Crystal record: ZnVF6 (P312)

This crystal was derived from ZnNbF6 (P312) by replacing Nb by V.

The geometry is from r2SCAN (our DFT code, 500 eV cutoff) under symmetry constraints. Values from PBEsol (our DFT code) and the machine-learned potential MACE-MPA-0 follow a separate relaxation.

Computing times, on virtual CPUs of a shared AMD EPYC server
Method | k-points | One run
r2SCAN (our DFT code) | 9×9×8 | 1.6 min on 1 CPU
PBEsol (our DFT code) | 9×9×8 | 64 s on 1 CPU
r2SCAN+rVV10 (our DFT code) | 9×9×8 | 52 s on 1 CPU
MACE-MPA-0 | n/a | under 1 s on 1 CPU
One run is the wall time to compute the 8-atom cell from scratch, at fixed geometry with those k-points, plus any analysis of its bands, orbitals and charges, which differs between methods.

r2SCAN often misses the gap of magnetic compounds like this one. The density of states is a broadened average over interpolated bands, and can be 20% or more from the value at the Fermi level itself. Bulk ZnVF6 was computed with parallel spins. At its relaxed geometry under PBEsol, the lower of two antiparallel starts ends within 15 meV per magnetic atom, so the true order is left open. A review of the runs doubts the band gap and density of states from r2SCAN (our DFT code) and r2SCAN+rVV10 (our DFT code), as the run may have ended in a false, metastable or unconverged electronic or spin state.

Property | r2SCAN | PBEsol | MACE-MPA-0
Formation energy (eV/atom) | −2.898 | −2.610 | n/a
Spin moment per atom (μB) | 0.12 | 0.12 | n/a
Volume per atom (Å³) | 11.56 | 11.67 | 12.79
Bulk modulus (GPa) | n/a | 58 | 51
Density of states at E_F (states/eV per atom) | 0.64 | 0.88 | n/a

It has no band gap in r2SCAN, and the states at the Fermi level are mainly V d and F p. The hybrid HSE06 in our DFT code has no result, as its electronic state failed the program's own checks. The hybrid HSE06 in the program VASP has no result, as it failed a test of convergence.

At 0 K, r2SCAN finds it unstable, with imaginary vibration at the zone centre (down to 1003i cm⁻¹), though PBEsol finds no imaginary vibration at the zone centre.

data_ZnVF6
_symmetry_space_group_name_H-M 'P312'
_symmetry_Int_Tables_number 149
_cell_length_a 4.834
_cell_length_b 4.834
_cell_length_c 4.569
_cell_angle_alpha 90
_cell_angle_beta 90
_cell_angle_gamma 120
loop_
_atom_site_label
_atom_site_fract_x
_atom_site_fract_y
_atom_site_fract_z
F1 0.0294 0.352 0.2622
Zn1 0 0 0
V1 0.3333 0.6667 0.5